Relaxed structures: Lu4AlNbO10

One point defect at a time was put into Lu4AlNbO10: O vacancy (site 4 of 10); O vacancy (site 5 of 10). The perfect cell has 32 atoms. Its lattice was held, and the atoms relaxed.

A neutral O vacancy (site 4 of 10) in Lu4AlNbO10 (Cc), 32-atom cell, relaxed in PBE:
31
Lattice="0 -6.8539 0 -7.429 3.4269 -0.043 -1.8383 3.4269 -9.0929" pbc="T T T"
Lu -2.516 1.537 -9.045
O -5.228 4.211 -8.677
O -2.591 -0.667 -8.105
O -8.869 -0.334 -7.916
O -4.46 1.387 -7.858
Lu -4.798 -0.759 -7.67
Nb -5.648 2.778 -7.565
O -7.433 2.299 -7.332
O -6.547 -1.108 -6.311
Al -8.301 -0.732 -6.265
Lu -1.789 -0.829 -5.957
O -5.036 3.315 -5.897
O -3.878 -0.605 -5.642
O -1.859 1.348 -5.509
O -1.316 -2.838 -5.118
Lu -3.864 1.907 -4.59
Lu -5.338 -1.562 -4.492
O -7.828 2.81 -4.138
O -5.399 0.653 -3.628
O -4.244 -3.109 -3.328
O -7.285 -1.344 -3.306
Lu -7.663 0.804 -3.243
Nb -1.001 0.672 -2.926
O -2.817 1.089 -2.811
O -1.9 -2.245 -1.793
Al -3.641 -2.83 -1.622
Lu -4.612 0.736 -1.516
O -0.421 0.152 -1.25
O -6.666 0.536 -1.119
O -4.602 -1.386 -0.906
Lu -6.655 -1.877 -0.047

A neutral O vacancy (site 5 of 10) in Lu4AlNbO10 (Cc), 32-atom cell, relaxed in PBE:
31
Lattice="0 -6.8539 0 -7.429 3.4269 -0.043 -1.8383 3.4269 -9.0929" pbc="T T T"
Lu -8.495 1.307 -9.122
Lu -2.497 1.421 -8.978
O -5.31 3.994 -8.552
O -2.397 -0.629 -8.27
O -8.86 -0.477 -7.914
Lu -4.877 -0.87 -7.787
O -4.425 1.286 -7.765
Nb -5.656 2.61 -7.369
O -7.415 1.992 -7.266
O -6.474 -0.926 -6.274
Al -8.237 -0.78 -6.266
O -3.788 -1.172 -5.983
Lu -1.763 -0.918 -6.009
O -5.153 3.134 -5.7
O -1.706 1.231 -5.518
O -1.599 -3.028 -5.131
Lu -3.451 2.312 -4.522
Lu -5.141 -1.292 -4.446
O -8.163 2.665 -4.065
O -4.479 0.626 -3.618
O -7.138 -1.175 -3.419
O -4.121 -2.87 -3.315
Lu -0.734 -2.653 -3.07
Nb -0.875 0.856 -3.085
Al -3.803 -2.611 -1.599
O -2.078 -2.246 -1.509
Lu -4.644 0.866 -1.479
O -6.72 1.057 -1.507
O -0.767 0.472 -1.295
O -4.862 -1.299 -1
O -4.247 -3.991 -0.602
